Tetragonal VTiCN from first principles

The starting structure is that of TiN (Fm-3m), with 1/2 of the N replaced by C and 1/2 of the Ti replaced by V in one ordered arrangement.

How was it computed?
The DFT code relaxed the cell in PBEsol, with the DFT code's soft PAW datasets, plane waves to 420 eV, Gaussian smearing of 0.1 eV.

Computing times, on virtual CPUs of a shared AMD EPYC server
Method | k-points | One run
PBEsol | 14×14×5 | 34 s on 1 CPU
r2SCAN | 14×14×5 | 47 s on 1 CPU
HSE06 | 11×11×4 | 56 s on 4 CPUs
HISS+SOC | 11×11×4 | 5.3 min on 12 CPUs
PBEsol+DMFT (w2dynamics) | 16×16×6 | not given
One run is the wall time to compute the 8-atom cell from scratch, at fixed geometry with those k-points, plus any analysis of its bands, orbitals and charges, which differs between methods. DMFT's k-points and times are for primitive cells, which can have fewer atoms, and one run covers its bands and all the iterations of its loop.

The formation energy's elemental references include diamond-cubic C. The resistivity is only the part that phonons cause in a perfect, ordered crystal, by the Boltzmann equation with harmonic phonons and no thermal expansion. In tests, half of 74 compounds measured 1.1 to 2 times r2SCAN's value, or 1.2 to 2.1 times PBEsol's, in part from their defects. A quarter measured more, carbides often several times as much, and a few about a third less than was computed. With a mean free path under about 3 nm a real metal's resistivity begins to saturate. That is left out, and may be why PBEsol puts titanium's and vanadium's about 25% high. Vanadium's is 60% high in r2SCAN, which makes its coupling too strong. The mean over directions is the inverse of the mean conductivity, and is near a polycrystal's value.

Where are the atoms?
Tetragonal, P4/nmm (No. 129, origin choice 1), with a = 2.939 Å, c = 8.379 Å
C 2c (0, 1/2, 0.379)
N 2c (1/2, 0, 0.125)
Ti 2c (0, 1/2, 0.131)
V 2c (1/2, 0, 0.381)

What does the calculation predict?
Formation energy (eV/atom): PBEsol gives −1.212
Volume per atom (Å³): PBEsol gives 9.04
Resistivity from phonons at 300 K (mean over directions), in μΩ cm: PBEsol gives 33.4
Bulk modulus (GPa): PBEsol gives 305

It has no band gap in PBEsol, and the states at the Fermi level are mainly V d and Ti d. It has none in HSE06 or HISS+SOC either. r2SCAN in a DFT program disagrees on the resistivity from phonons at 300 K (mean over directions), giving 58.4 μΩ cm. The machine-learned potential MACE-MPA-0 disagrees on the bulk modulus, giving 209 GPa. Dynamical mean-field theory (PBEsol+DMFT in w2dynamics; U = 4.6 eV and J = 0.57 eV on Ti d; U = 5.8 eV and J = 0.64 eV on V d; a static U of 6 eV on N p) describes the paramagnet at 600 K. Such results depend on U and J, and some true Mott insulators stay metals. The paramagnet is a Fermi liquid. It has a mass enhancement of 1.2 and no large unscreened d moment.

What is known of its stability?
At 0 K, PBEsol finds no imaginary vibration in a supercell of 256 atoms.